Relaxed structures: Cr

Biaxial strain was applied to pure Cr in the (001) plane. Positive strain is tensile. The atoms and the rest of the lattice relaxed, so that the only stress is the imposed one.

Cr (Im-3m), relaxed in TPSS (VASP):
{"group": "Im-3m", "cell": {"a": 2.817}, "sites": [["Cr", "2a", 0, 0, 0]]}

Cr (Im-3m), relaxed in OFR2 (VASP):
{"group": "Im-3m", "cell": {"a": 2.807}, "sites": [["Cr", "2a", 0, 0, 0]]}

Cr (Im-3m), -1% biaxial strain in the (001) plane, relaxed in r2SCAN (VASP):
{"group": "I4/mmm", "cell": {"a": 2.792, "c": 2.837}, "sites": [["Cr", "2a", 0, 0, 0]]}

Cr (Im-3m), -1% biaxial strain in the (001) plane, relaxed in PBEsol (GPAW):
{"group": "I4/mmm", "cell": {"a": 2.789, "c": 2.835}, "sites": [["Cr", "2a", 0, 0, 0]]}

Cr (Im-3m), -1% biaxial strain in the (001) plane, relaxed in LDA (Quantum ESPRESSO):
{"group": "I4/mmm", "cell": {"a": 2.762, "c": 2.807}, "sites": [["Cr", "2a", 0, 0, 0]]}

Cr (Im-3m), -1% biaxial strain in the (001) plane, relaxed in TPSS (VASP):
{"group": "I4/mmm", "cell": {"a": 2.789, "c": 2.834}, "sites": [["Cr", "2a", 0, 0, 0]]}

Cr (Im-3m), -1% biaxial strain in the (001) plane, relaxed in OFR2 (VASP):
{"group": "I4/mmm", "cell": {"a": 2.779, "c": 2.824}, "sites": [["Cr", "2a", 0, 0, 0]]}

Cr (Im-3m), -0.5% biaxial strain in the (001) plane, relaxed in r2SCAN (VASP):
{"group": "I4/mmm", "cell": {"a": 2.806, "c": 2.828}, "sites": [["Cr", "2a", 0, 0, 0]]}

Cr (Im-3m), -0.5% biaxial strain in the (001) plane, relaxed in PBEsol (GPAW):
{"group": "I4/mmm", "cell": {"a": 2.803, "c": 2.826}, "sites": [["Cr", "2a", 0, 0, 0]]}

Cr (Im-3m), -0.5% biaxial strain in the (001) plane, relaxed in LDA (Quantum ESPRESSO):
{"group": "I4/mmm", "cell": {"a": 2.776, "c": 2.799}, "sites": [["Cr", "2a", 0, 0, 0]]}

Cr (Im-3m), -0.5% biaxial strain in the (001) plane, relaxed in TPSS (VASP):
{"group": "I4/mmm", "cell": {"a": 2.803, "c": 2.826}, "sites": [["Cr", "2a", 0, 0, 0]]}

Cr (Im-3m), -0.5% biaxial strain in the (001) plane, relaxed in OFR2 (VASP):
{"group": "I4/mmm", "cell": {"a": 2.793, "c": 2.816}, "sites": [["Cr", "2a", 0, 0, 0]]}

Cr (Im-3m), +0.5% biaxial strain in the (001) plane, relaxed in r2SCAN (VASP):
{"group": "I4/mmm", "cell": {"a": 2.834, "c": 2.812}, "sites": [["Cr", "2a", 0, 0, 0]]}

Cr (Im-3m), +0.5% biaxial strain in the (001) plane, relaxed in PBEsol (GPAW):
{"group": "I4/mmm", "cell": {"a": 2.831, "c": 2.808}, "sites": [["Cr", "2a", 0, 0, 0]]}

Cr (Im-3m), +0.5% biaxial strain in the (001) plane, relaxed in LDA (Quantum ESPRESSO):
{"group": "I4/mmm", "cell": {"a": 2.804, "c": 2.782}, "sites": [["Cr", "2a", 0, 0, 0]]}

Cr (Im-3m), +0.5% biaxial strain in the (001) plane, relaxed in TPSS (VASP):
{"group": "I4/mmm", "cell": {"a": 2.831, "c": 2.809}, "sites": [["Cr", "2a", 0, 0, 0]]}

Cr (Im-3m), +0.5% biaxial strain in the (001) plane, relaxed in OFR2 (VASP):
{"group": "I4/mmm", "cell": {"a": 2.821, "c": 2.799}, "sites": [["Cr", "2a", 0, 0, 0]]}

Cr (Im-3m), +1% biaxial strain in the (001) plane, relaxed in r2SCAN (VASP):
{"group": "I4/mmm", "cell": {"a": 2.848, "c": 2.804}, "sites": [["Cr", "2a", 0, 0, 0]]}

Cr (Im-3m), +1% biaxial strain in the (001) plane, relaxed in PBEsol (GPAW):
{"group": "I4/mmm", "cell": {"a": 2.845, "c": 2.8}, "sites": [["Cr", "2a", 0, 0, 0]]}

Cr (Im-3m), +1% biaxial strain in the (001) plane, relaxed in LDA (Quantum ESPRESSO):
{"group": "I4/mmm", "cell": {"a": 2.818, "c": 2.774}, "sites": [["Cr", "2a", 0, 0, 0]]}

Cr (Im-3m), +1% biaxial strain in the (001) plane, relaxed in TPSS (VASP):
{"group": "I4/mmm", "cell": {"a": 2.845, "c": 2.801}, "sites": [["Cr", "2a", 0, 0, 0]]}

Cr (Im-3m), +1% biaxial strain in the (001) plane, relaxed in OFR2 (VASP):
{"group": "I4/mmm", "cell": {"a": 2.835, "c": 2.791}, "sites": [["Cr", "2a", 0, 0, 0]]}

Cr (Im-3m), +1% biaxial strain in the (001) plane, other dimensions held, relaxed in r2SCAN (VASP):
{"group": "I4/mmm", "cell": {"a": 2.848, "c": 2.82}, "sites": [["Cr", "2a", 0, 0, 0]]}

Cr (Im-3m), +1% biaxial strain in the (001) plane, other dimensions held, relaxed in PBEsol (GPAW):
{"group": "I4/mmm", "cell": {"a": 2.845, "c": 2.817}, "sites": [["Cr", "2a", 0, 0, 0]]}

Cr (Im-3m), +1% biaxial strain in the (001) plane, other dimensions held, relaxed in LDA (Quantum ESPRESSO):
{"group": "I4/mmm", "cell": {"a": 2.818, "c": 2.79}, "sites": [["Cr", "2a", 0, 0, 0]]}

Cr (Im-3m), +1% biaxial strain in the (001) plane, other dimensions held, relaxed in TPSS (VASP):
{"group": "I4/mmm", "cell": {"a": 2.845, "c": 2.817}, "sites": [["Cr", "2a", 0, 0, 0]]}

Cr (Im-3m), +1% biaxial strain in the (001) plane, other dimensions held, relaxed in OFR2 (VASP):
{"group": "I4/mmm", "cell": {"a": 2.835, "c": 2.807}, "sites": [["Cr", "2a", 0, 0, 0]]}
